Relaxed structures: K2SiF6

Biaxial strain was applied to K2SiF6 in the (001) plane. Positive strain is tensile. Indices refer to the conventional cell of the ordered crystal (Fm-3m). The atoms and the rest of the lattice relaxed, so that the only stress is the imposed one.

K2SiF6 (Fm-3m), +1% biaxial strain in the (001) plane, relaxed in PBE (our DFT code):
{"group": "I4/mmm", "cell": {"a": 5.916, "c": 8.214}, "sites": [["F", "4e", 0, 0, 0.2087], ["F", "8h", 0.2054, 0.2054, 0], ["K", "4d", 0, 0.5, 0.25], ["Si", "2a", 0, 0, 0]]}

K2SiF6 (Fm-3m), +1% biaxial strain in the (001) plane, relaxed in r2SCAN (our DFT code):
{"group": "I4/mmm", "cell": {"a": 5.739, "c": 7.963}, "sites": [["F", "4e", 0, 0, 0.2127], ["F", "8h", 0.2091, 0.2091, 0], ["K", "4d", 0, 0.5, 0.25], ["Si", "2a", 0, 0, 0]]}

K2SiF6 (Fm-3m), +1% biaxial strain in the (001) plane, relaxed in LDA (SIESTA):
{"group": "I4/mmm", "cell": {"a": 5.469, "c": 7.588}, "sites": [["F", "4e", 0, 0, 0.2235], ["F", "8h", 0.2198, 0.2198, 0], ["K", "4d", 0, 0.5, 0.25], ["Si", "2a", 0, 0, 0]]}

K2SiF6 (Fm-3m), +2% biaxial strain in the (001) plane, relaxed in PBE (our DFT code):
{"group": "I4/mmm", "cell": {"a": 5.974, "c": 8.146}, "sites": [["F", "4e", 0, 0, 0.2102], ["F", "8h", 0.2036, 0.2036, 0], ["K", "4d", 0, 0.5, 0.25], ["Si", "2a", 0, 0, 0]]}

K2SiF6 (Fm-3m), +2% biaxial strain in the (001) plane, relaxed in r2SCAN (our DFT code):
{"group": "I4/mmm", "cell": {"a": 5.796, "c": 7.894}, "sites": [["F", "4e", 0, 0, 0.2143], ["F", "8h", 0.2073, 0.2073, 0], ["K", "4d", 0, 0.5, 0.25], ["Si", "2a", 0, 0, 0]]}

K2SiF6 (Fm-3m), +2% biaxial strain in the (001) plane, relaxed in LDA (SIESTA):
{"group": "I4/mmm", "cell": {"a": 5.523, "c": 7.51}, "sites": [["F", "4e", 0, 0, 0.2256], ["F", "8h", 0.218, 0.218, 0], ["K", "4d", 0, 0.5, 0.25], ["Si", "2a", 0, 0, 0]]}

K2SiF6 (Fm-3m), +3% biaxial strain in the (001) plane, relaxed in PBE (our DFT code):
{"group": "I4/mmm", "cell": {"a": 6.033, "c": 8.081}, "sites": [["F", "4e", 0, 0, 0.2117], ["F", "8h", 0.2018, 0.2018, 0], ["K", "4d", 0, 0.5, 0.25], ["Si", "2a", 0, 0, 0]]}

K2SiF6 (Fm-3m), +3% biaxial strain in the (001) plane, relaxed in r2SCAN (our DFT code):
{"group": "I4/mmm", "cell": {"a": 5.852, "c": 7.825}, "sites": [["F", "4e", 0, 0, 0.216], ["F", "8h", 0.2055, 0.2055, 0], ["K", "4d", 0, 0.5, 0.25], ["Si", "2a", 0, 0, 0]]}

K2SiF6 (Fm-3m), +3% biaxial strain in the (001) plane, relaxed in LDA (SIESTA):
{"group": "I4/mmm", "cell": {"a": 5.577, "c": 7.424}, "sites": [["F", "4e", 0, 0, 0.228], ["F", "8h", 0.216, 0.216, 0], ["K", "4d", 0, 0.5, 0.25], ["Si", "2a", 0, 0, 0]]}

K2SiF6 (Fm-3m), +3% biaxial strain in the (001) plane, other dimensions held, relaxed in PBE (our DFT code):
{"group": "I4/mmm", "cell": {"a": 6.033, "c": 8.283}, "sites": [["F", "4e", 0, 0, 0.207], ["F", "8h", 0.2017, 0.2017, 0], ["K", "4d", 0, 0.5, 0.25], ["Si", "2a", 0, 0, 0]]}

K2SiF6 (Fm-3m), +3% biaxial strain in the (001) plane, other dimensions held, relaxed in r2SCAN (our DFT code):
{"group": "I4/mmm", "cell": {"a": 5.852, "c": 8.036}, "sites": [["F", "4e", 0, 0, 0.2108], ["F", "8h", 0.2054, 0.2054, 0], ["K", "4d", 0, 0.5, 0.25], ["Si", "2a", 0, 0, 0]]}

K2SiF6 (Fm-3m), +3% biaxial strain in the (001) plane, other dimensions held, relaxed in LDA (SIESTA):
{"group": "I4/mmm", "cell": {"a": 5.577, "c": 7.657}, "sites": [["F", "4e", 0, 0, 0.2217], ["F", "8h", 0.216, 0.216, 0], ["K", "4d", 0, 0.5, 0.25], ["Si", "2a", 0, 0, 0]]}
